Pb2Al3GaO8 (P1)

Pb2Al3GaO8 was modelled from PbGa2O4 (Ama2) by replacing 75% of the Ga by Al in an ordered pattern.

The geometry is from PBEsol (VASP, 520 eV cutoff). Single-point runs followed with the hybrid PBE0@PBE (GPAW). Values from the machine-learned potential SevenNet-l3i5 follow a separate relaxation.

Computing times, on virtual CPUs of a shared server
Method | k-points | One run
PBEsol (VASP) | 3×6×6 | not given
r2SCAN (GPAW) | 3×6×6 | 19 min on 8 CPUs
PBE0@PBE (GPAW) | 2×3×3 | 5.2 min on 4 CPUs
SevenNet-l3i5 | n/a | 1 s on 1 CPU
One run is the wall time to compute the 14-atom cell from scratch, at fixed geometry with those k-points, plus any analysis of its bands, orbitals and charges, which differs between methods.

The PBE0@PBE k-mesh misses a band edge, which was reached by a step of 0.34 eV along the PBEsol bands. Spin-orbit coupling is left out of the properties listed below, though the crystal holds Pb.

Property | PBEsol | PBE0@PBE | SevenNet-l3i5
Band gap (eV) | 3.79 | 5.97 | n/a
Formation energy (eV/atom) | −2.338 | n/a | −2.292
Volume per atom (Å³) | 14.41 | n/a | 14.99
Bulk modulus (GPa) | n/a | n/a | 62

In PBEsol the gap is direct; the valence edge is mainly O p.

At 0 K, SevenNet-l3i5 finds no imaginary vibration in a supercell of 56 atoms.

The crystal is triclinic (P1). Its primitive cell in extended XYZ format, in Å:
14
Lattice="8.4921 0.0177 0.002 0.0103 4.627 2.5694 -0.0091 -4.6243 2.5646" pbc="T T T"
O 6.375 -1.723 1.727
O 2.085 1.77 1.7
O 4.232 -0.035 1.67
O 8.492 0.013 1.784
O 4.747 -1.667 4.107
O 3.787 -2.905 1.627
O 0.477 1.757 4.115
O 7.989 -1.748 4.116
Al 4.723 -1.584 2.345
Al 8.031 -1.581 2.358
Al 0.443 1.594 2.358
Ga 3.807 1.609 2.365
Pb 6.395 4.392 2.539
Pb 2.106 -4.364 2.541

Al has 4 O at 1.76 to 1.78 Å; Ga has 4 O at 1.83 to 1.85 Å; Pb has 5 O at 2.29 to 2.79 Å.